Relaxed structures: TlCl2Br

In TlCl2Br, a fraction x of the Tl atoms was replaced by In. Every composition used one cell of 8 atoms with 2 of these sites, and the atoms and the lattice relaxed.

TlCl2Br (Cm), relaxed in SCAN+rVV10 (VASP):
{"group": "Cm", "cell": {"a": 6.698, "b": 11.493, "c": 6.462, "beta": 109.67}, "sites": [["Br", "4b", 0.2504, 0.1651, 0.742], ["Cl", "2a", 0.2239, 0, 0.2465], ["Cl", "2a", 0.2647, 0.5, 0.7578], ["Cl", "4b", 0.2618, 0.3225, 0.2466], ["Tl", "4b", 0.4979, 0.3336, 0.9993]]}

TlCl2Br (Cm), relaxed in vdW-DF-cx (SIESTA):
{"group": "Cm", "cell": {"a": 6.749, "b": 11.604, "c": 6.469, "beta": 109.52}, "sites": [["Br", "4b", 0.2514, 0.1637, 0.7377], ["Cl", "2a", 0.2278, 0, 0.2517], ["Cl", "2a", 0.2626, 0.5, 0.7525], ["Cl", "4b", 0.2593, 0.3246, 0.2505], ["Tl", "4b", 0.4985, 0.3336, 0.9997]]}

TlInCl4Br2 (P1), relaxed in rVV10 (our DFT code):
8
Lattice="3.3944 -5.7867 -0.058 3.3427 5.7569 -0.0846 -2.0596 -0.0049 6.1016" pbc="T T T"
In 3.367 -3.874 -0.024
Cl 4.592 -2.099 1.407
Cl 4.645 1.994 1.395
Cl 0.979 0.041 1.499
Br 0.239 -1.936 4.484
Cl 3.597 0.052 4.499
Br 0.098 1.854 4.475
Tl 1.295 3.828 5.979

TlInCl4Br2 (P1), relaxed in r2SCAN+D3(BJ) (our DFT code):
8
Lattice="3.3575 -5.7205 -0.0592 3.3099 5.6931 -0.0822 -2.0353 -0.0033 6.1925" pbc="T T T"
In 3.336 -3.83 -0.031
Cl 4.561 -2.101 1.375
Cl 4.613 2.006 1.371
Cl 0.94 0.035 1.471
Br 0.21 -1.942 4.599
Cl 3.592 0.045 4.627
Br 0.088 1.877 4.587
Tl 1.289 3.786 6.08

TlInCl4Br2 (P1), relaxed in SCAN+rVV10 (VASP):
8
Lattice="3.3264 -5.7068 -0.0528 3.2921 5.6871 -0.0824 -2.0157 -0.0095 6.135" pbc="T T T"
In 3.307 -3.828 -0.019
Cl 4.514 -2.081 1.378
Cl 4.571 2 1.372
Cl 0.943 0.035 1.474
Br 0.108 1.858 4.536
Br 0.22 -1.934 4.551
Cl 3.566 0.052 4.564
Tl 1.282 3.782 6.017

TlInCl4Br2 (P1), relaxed in vdW-DF-cx (SIESTA):
8
Lattice="3.3559 -5.7398 -0.0584 3.3204 5.7193 -0.0766 -2.0327 -0.003 6.1527" pbc="T T T"
In 3.337 -3.838 -0.027
Cl 4.537 -2.069 1.409
Cl 4.602 1.983 1.402
Cl 0.99 0.044 1.492
Br 0.234 -1.932 4.533
Br 0.103 1.855 4.529
Cl 3.577 0.058 4.562
Tl 1.296 3.806 6.045

InCl2Br (Cm), relaxed in HSE06+D3 (VASP):
{"group": "Cm", "cell": {"a": 6.614, "b": 11.311, "c": 6.677, "beta": 108.73}, "sites": [["Br", "4b", 0.2507, 0.1703, 0.7567], ["Cl", "2a", 0.2079, 0, 0.2321], ["Cl", "2a", 0.2814, 0.5, 0.7773], ["Cl", "4b", 0.2589, 0.3175, 0.2277], ["In", "4b", 0.0002, 0.1661, 0.0008]]}

InCl2Br (Cm), relaxed in rVV10 (our DFT code):
{"group": "Cm", "cell": {"a": 6.651, "b": 11.385, "c": 6.444, "beta": 109.67}, "sites": [["Br", "4b", 0.2503, 0.1658, 0.7431], ["Cl", "2a", 0.2193, 0, 0.2469], ["Cl", "2a", 0.2689, 0.5, 0.761], ["Cl", "4b", 0.2606, 0.3214, 0.2424], ["In", "4b", 0.4995, 0.3339, 0.0004]]}

InCl2Br (Cm), relaxed in r2SCAN+D3(BJ) (our DFT code):
{"group": "Cm", "cell": {"a": 6.581, "b": 11.263, "c": 6.514, "beta": 109.28}, "sites": [["Br", "4b", 0.2499, 0.1684, 0.7498], ["Cl", "2a", 0.2138, 0, 0.2396], ["Cl", "2a", 0.275, 0.5, 0.7696], ["Cl", "4b", 0.2601, 0.3192, 0.235], ["In", "4b", 0.0001, 0.166, 0.0006]]}

InCl2Br (Cm), relaxed in vdW-DF-cx (SIESTA):
{"group": "Cm", "cell": {"a": 6.589, "b": 11.3, "c": 6.484, "beta": 109.31}, "sites": [["Br", "4b", 0.2504, 0.1665, 0.7453], ["Cl", "2a", 0.2211, 0, 0.2438], ["Cl", "2a", 0.2699, 0.5, 0.7636], ["Cl", "4b", 0.2587, 0.3221, 0.2404], ["In", "4b", 0.4998, 0.3338, 0.0006]]}
